Tetragonal Sc3Rh2Al from first principles

The starting structure is a calculated one from the Alexandria database (agm003438917).

How was it computed?
Our DFT code relaxed the cell in r2SCAN, with our DFT code's soft PAW datasets, plane waves to 500 eV, Gaussian smearing of 0.1 eV. That geometry also served for the hybrid HSE06 (our DFT code). A copy was also relaxed with PBEsol (our DFT code) and the machine-learned potential PET-OMAD-S.

Computing times, on virtual CPUs of a shared Intel Xeon server
Method | k-points | One run
r2SCAN (our DFT code) | 11×11×4 | 62 s on 1 CPU
r2SCAN (VASP) | 11×11×4 | not given
PBEsol (our DFT code) | 11×11×4 | 51 s on 1 CPU
r2SCAN (our DFT code, second run) | 11×11×4 | 42 s on 1 CPU
HSE06 (our DFT code) | 10×10×4 | 2.5 min on 4 CPUs
HISS (our DFT code) | 10×10×4 | 2.4 min on 4 CPUs
PET-OMAD-S | n/a | under 1 s on 1 CPU
PBEsol+DMFT (w2dynamics) | 10×10×4 | not given
One run is the wall time to compute the 6-atom cell from scratch, at fixed geometry with those k-points, plus any analysis of its bands, orbitals and charges, which differs between methods. DMFT's k-points and times are for primitive cells, which can have fewer atoms, and one run covers its bands and all the iterations of its loop.

HSE06 tends to make a metal's bands too wide and its moments too large, so a GGA is often nearer to measurement. The density of states is a broadened average over interpolated bands, and can be 20% or more from the value at the Fermi level itself.

Where are the atoms?
The crystal is tetragonal (P4/mmm). Its primitive cell in fractional coordinates:
a, b, c = 3.249, 3.249, 9.932 Å; α, β, γ = 90°, 90°, 90°
Al 0.5 0.5 0.5
Sc 0 0 0
Sc 0 0 0.3186
Sc 0 0 0.6814
Rh 0.5 0.5 0.1633
Rh 0.5 0.5 0.8367

What is known of its stability?
At 0 K, PBEsol finds no imaginary vibration at the zone centre.

What does the calculation predict?
Property | Method and value
Formation energy (eV/atom) | r2SCAN gives −0.889, PBEsol gives −0.818, PET-OMAD-S gives −0.817
Volume per atom (Å³) | r2SCAN gives 17.48, PBEsol gives 17.06, PET-OMAD-S gives 17.04
Bulk modulus (GPa) | PBEsol gives 116, PET-OMAD-S gives 110
Density of states at E_F (states/eV per atom) | r2SCAN gives 0.41, HSE06 gives 0.30, PBEsol gives 0.45
Highest phonon at Γ (cm⁻¹) | PBEsol gives 311, PET-OMAD-S gives 303

It has no band gap in r2SCAN, and the states at the Fermi level are mainly Sc d and Rh d. It has none in HSE06 or HISS either. With 14×14×5 k-points in place of 11×11×4, r2SCAN gives a density of states at E_F of 0.45 states/eV per atom. Dynamical mean-field theory (PBEsol+DMFT in w2dynamics; U = 4.5 eV and J = 0.67 eV on Rh d) describes the paramagnet at 600 K. Such results depend on U and J. The paramagnet is a Fermi liquid. It has a mass enhancement of 1.1 and no large unscreened d moment.